Relaxed structures: HfMoCN

Films of HfMoCN with (11-20) faces were cut to different thicknesses. Each has the bulk's composition, and bare surfaces. The in-plane lattice was held at the bulk's, and all atoms relaxed.

The (11-20) surface of HfMoCN (P3m1), 4.5 Å film, relaxed in PBE (VASP):
12
Lattice="5.7754 0 0 0 5.1959 0 0 0 16" pbc="T T F"
Hf 1.456 1.001 6.473
Mo 4.347 0.973 6.681
N 2.944 2.444 6.684
C 5.679 2.494 6.682
C 5.741 0.018 8
Hf 1.462 3.442 8
Mo 4.36 3.514 8
N 2.901 5.182 8
Mo 4.347 0.973 9.319
N 2.944 2.444 9.316
C 5.679 2.494 9.318
Hf 1.456 1.001 9.527

The (11-20) surface of HfMoCN (P3m1), 6.0 Å film, relaxed in PBE (VASP):
16
Lattice="5.7754 0 0 0 5.1959 0 0 0 17.5" pbc="T T F"
Hf 1.478 1.004 6.436
Mo 4.354 1.012 6.706
N 2.924 2.44 6.738
C 5.708 2.465 6.687
C 5.694 0.011 7.969
Hf 1.444 3.474 7.969
Mo 4.341 3.464 8.025
N 2.936 5.183 7.957
Hf 1.444 0.876 9.531
Mo 4.341 0.866 9.475
N 2.936 2.585 9.543
C 5.694 2.609 9.531
Mo 4.354 3.61 10.794
N 2.924 5.038 10.762
C 5.708 5.062 10.813
Hf 1.478 3.602 11.064

The (11-20) surface of HfMoCN (P3m1), 7.5 Å film, relaxed in PBE (VASP):
20
Lattice="5.7754 0 0 0 5.1959 0 0 0 19" pbc="T T F"
Hf 1.474 1.015 6.44
Mo 4.356 0.981 6.689
N 2.947 2.435 6.733
C 5.683 2.464 6.678
Hf 1.447 3.459 7.938
C 5.698 0.01 7.967
Mo 4.344 3.481 8.037
N 2.94 5.189 7.99
Hf 1.443 0.87 9.5
Mo 4.338 0.862 9.5
N 2.953 2.615 9.5
C 5.678 2.617 9.5
C 5.698 0.01 11.033
Mo 4.344 3.481 10.963
N 2.94 5.189 11.01
Hf 1.447 3.459 11.062
Mo 4.356 0.981 12.311
N 2.947 2.435 12.267
C 5.683 2.464 12.322
Hf 1.474 1.015 12.56

The (11-20) surface of HfMoCN (P3m1), 9.0 Å film, relaxed in PBE (VASP):
24
Lattice="5.7754 0 0 0 5.1959 0 0 0 20.5" pbc="T T F"
Hf 1.468 1.01 6.418
Mo 4.353 0.974 6.691
N 2.943 2.425 6.732
C 5.682 2.456 6.671
Hf 1.448 3.463 7.909
C 5.691 0.011 7.979
Mo 4.35 3.474 8.038
N 2.956 5.191 8.008
Hf 1.446 0.871 9.471
Mo 4.342 0.875 9.517
N 2.957 2.611 9.512
C 5.679 2.617 9.489
N 2.957 0.013 10.988
C 5.679 0.019 11.011
Hf 1.446 3.469 11.029
Mo 4.342 3.473 10.983
Mo 4.35 0.876 12.462
N 2.956 2.593 12.492
C 5.691 2.609 12.521
Hf 1.448 0.865 12.591
Mo 4.353 3.572 13.809
N 2.943 5.023 13.768
C 5.682 5.054 13.829
Hf 1.468 3.608 14.082
